Relaxed structures: Mg3VO4

In Mg3VO4, one V atom in 4 was replaced by Cr or Mo. All runs used one cell of 32 atoms, in which the atoms and the lattice relaxed.

Cr substituting for V in Mg3VO4 (Pm-3m), 1 in 4, spin-polarized, relaxed in r2SCAN (VASP):
{"group": "P4/mmm", "cell": {"a": 5.957, "c": 8.58}, "sites": [["Cr", "1a", 0, 0, 0], ["Mg", "2e", 0, 0.5, 0.5], ["Mg", "2f", 0, 0.5, 0], ["Mg", "8r", 0.2488, 0.2488, 0.2517], ["O", "2g", 0, 0, 0.2585], ["O", "2h", 0.5, 0.5, 0.249], ["O", "4i", 0, 0.5, 0.2495], ["O", "4j", 0.2471, 0.2471, 0], ["O", "4k", 0.2508, 0.2508, 0.5], ["V", "1b", 0, 0, 0.5], ["V", "1c", 0.5, 0.5, 0], ["V", "1d", 0.5, 0.5, 0.5]]}

Cr substituting for V in Mg3VO4 (Pm-3m), 1 in 4, spin-polarized, relaxed in PBEsol (VASP):
{"group": "P4/mmm", "cell": {"a": 5.953, "c": 8.517}, "sites": [["Cr", "1a", 0, 0, 0], ["Mg", "2e", 0, 0.5, 0.5], ["Mg", "2f", 0, 0.5, 0], ["Mg", "8r", 0.2493, 0.2493, 0.2509], ["O", "2g", 0, 0, 0.2564], ["O", "2h", 0.5, 0.5, 0.2493], ["O", "4i", 0, 0.5, 0.2496], ["O", "4j", 0.2484, 0.2484, 0], ["O", "4k", 0.2504, 0.2504, 0.5], ["V", "1b", 0, 0, 0.5], ["V", "1c", 0.5, 0.5, 0], ["V", "1d", 0.5, 0.5, 0.5]]}

Mo substituting for V in Mg3VO4 (Pm-3m), 1 in 4, spin-polarized, relaxed in r2SCAN (VASP):
{"group": "P4/mmm", "cell": {"a": 6.025, "c": 8.458}, "sites": [["Mg", "2e", 0, 0.5, 0.5], ["Mg", "2f", 0, 0.5, 0], ["Mg", "8r", 0.2518, 0.2518, 0.25], ["Mo", "1a", 0, 0, 0], ["O", "2g", 0, 0, 0.2529], ["O", "2h", 0.5, 0.5, 0.251], ["O", "4i", 0, 0.5, 0.2505], ["O", "4j", 0.2573, 0.2573, 0], ["O", "4k", 0.2499, 0.2499, 0.5], ["V", "1b", 0, 0, 0.5], ["V", "1c", 0.5, 0.5, 0], ["V", "1d", 0.5, 0.5, 0.5]]}

Mo substituting for V in Mg3VO4 (Pm-3m), 1 in 4, spin-polarized, relaxed in PBEsol (VASP):
{"group": "P4/mmm", "cell": {"a": 5.987, "c": 8.463}, "sites": [["Mg", "2e", 0, 0.5, 0.5], ["Mg", "2f", 0, 0.5, 0], ["Mg", "8r", 0.2502, 0.2502, 0.25], ["Mo", "1a", 0, 0, 0], ["O", "2g", 0, 0, 0.2575], ["O", "2h", 0.5, 0.5, 0.2502], ["O", "4i", 0, 0.5, 0.25], ["O", "4j", 0.2581, 0.2581, 0], ["O", "4k", 0.25, 0.25, 0.5], ["V", "1b", 0, 0, 0.5], ["V", "1c", 0.5, 0.5, 0], ["V", "1d", 0.5, 0.5, 0.5]]}
